Orthorhombic La2CoNiBi from first principles

The starting structure is that of La2Ni2In (Pbam), with the Ni on one of its sites replaced by Co, and In replaced by Bi.

Method
VASP relaxed the atoms and the lattice in PBE, with PBE PAW potentials (Co, Ni_pv, La, Bi), a 520 eV cutoff, Gaussian smearing of 0.1 eV and 4×2×7 k-points along the computed cell's own vectors. The spins are collinear and spin–orbit coupling is left out, so no moment has an orbital part. An atom's moment is the part within a sphere round it, so the atoms' moments needn't add up to the cell's. In a test, such moments on V to Ni lay typically 0.2 to 0.4 μB from measured ordered moments. In a test, a search of spin orders like the one below ended with antiparallel spins for three in four known antiferromagnets, and with parallel ones for seven in eight ferromagnets.

Computing times, on virtual CPUs of a shared Intel Xeon server
Method | k-points | Work | Runs | Total CPU time
PBE (VASP) | 4×2×7 | 1 cell of 20 atoms, relaxed | 6 | 19 h
A total includes any relaxation, mostly from another method's geometry, and further runs for band edges, spin states, other properties or references, whose cells and meshes can differ.

The PBE formation energy is against the pure elements, each relaxed by the same method, and has no fitted corrections. In a test on known compounds, such values lay typically 0.05 eV per atom from measured enthalpies, and over 0.18 in one case of ten. It doesn't show whether the crystal is stable against other compounds.

Structure
The crystal is orthorhombic (Pbam). Its 20-atom cell in POSCAR format:
La2CoNiBi
1.0
7.5496 0 0
0 15.125 0
0 0 4.1744
Co Ni La Bi
4 4 8 4
Direct
0.5501 0.0696 0.5
0.4499 0.9304 0.5
0.0501 0.4304 0.5
0.9499 0.5696 0.5
0.3279 0.1811 0.5
0.6721 0.8189 0.5
0.8279 0.3189 0.5
0.1721 0.6811 0.5
0.6102 0.2156 0
0.3898 0.7844 0
0.1102 0.2844 0
0.8898 0.7156 0
0.7476 0.9654 0
0.2524 0.0346 0
0.2476 0.5346 0
0.7524 0.4654 0
0.4227 0.3701 0.5
0.5773 0.6299 0.5
0.9227 0.1299 0.5
0.0773 0.8701 0.5

Spin moments in μB, in the same order of atoms:
PBE: 0.93 0.93 0.93 0.93 0.12 0.12 0.12 0.12 −0.03 −0.03 −0.03 −0.03 −0.07 −0.07 −0.07 −0.07 0.02 0.02 0.02 0.02

Results
Property | Method and value
Net spin moment of the 20-atom cell | PBE gives 3.45 μB
Formation energy | PBE gives −0.444 eV/atom
Volume | PBE gives 23.83 Å³ per atom

In PBE the state given has parallel spins, and no gap or one of under 0.1 eV. Its spins started with sizes of 2.5 μB on Co and 1.5 μB on Ni. The crystal was first relaxed from a start with parallel spins, and two other patterns of signs were then tried at that geometry. The first state is the one given. The nearest other had antiparallel spins that cancel, and lay 12 meV per atom of Co above it. An order that wasn't tried may lie lower. The relaxation kept the symmetry of the atoms and their starting spins. Any distortions of under 0.02 Å were then averaged out.